Relaxed structures: VB2

In VB2, every B atom was replaced by C or P. Each began in the structure of VB2, and the atoms and the lattice relaxed within its symmetry.

VP2 (P6/mmm), unstable to distortion according to a learned potential, relaxed in PBE (GPAW):
{"group": "P6/mmm", "cell": {"a": 4.28, "c": 2.488}, "sites": [["P", "2d", "1/3", "2/3", 0.5], ["V", "1a", 0, 0, 0]]}

VP2 (P6/mmm), unstable to distortion according to a learned potential, relaxed in r2SCAN (VASP):
{"group": "P6/mmm", "cell": {"a": 4.241, "c": 2.481}, "sites": [["P", "2d", "1/3", "2/3", 0.5], ["V", "1a", 0, 0, 0]]}

VP2 (P6/mmm), unstable to distortion according to a learned potential, relaxed in vdW-DF-cx (SIESTA):
{"group": "P6/mmm", "cell": {"a": 4.27, "c": 2.476}, "sites": [["P", "2d", "1/3", "2/3", 0.5], ["V", "1a", 0, 0, 0]]}

VC2 (P6/mmm), held on the lattice of VB2, spin-polarized, relaxed in PBE (GPAW):
{"group": "P6/mmm", "cell": {"a": 2.998, "c": 3.038}, "sites": [["C", "2d", "1/3", "2/3", 0.5], ["V", "1a", 0, 0, 0]]}

VC2 (P6/mmm), held on the lattice of VB2, spin-polarized, relaxed in vdW-DF-cx (SIESTA):
{"group": "P6/mmm", "cell": {"a": 3.001, "c": 3.004}, "sites": [["C", "2d", "1/3", "2/3", 0.5], ["V", "1a", 0, 0, 0]]}
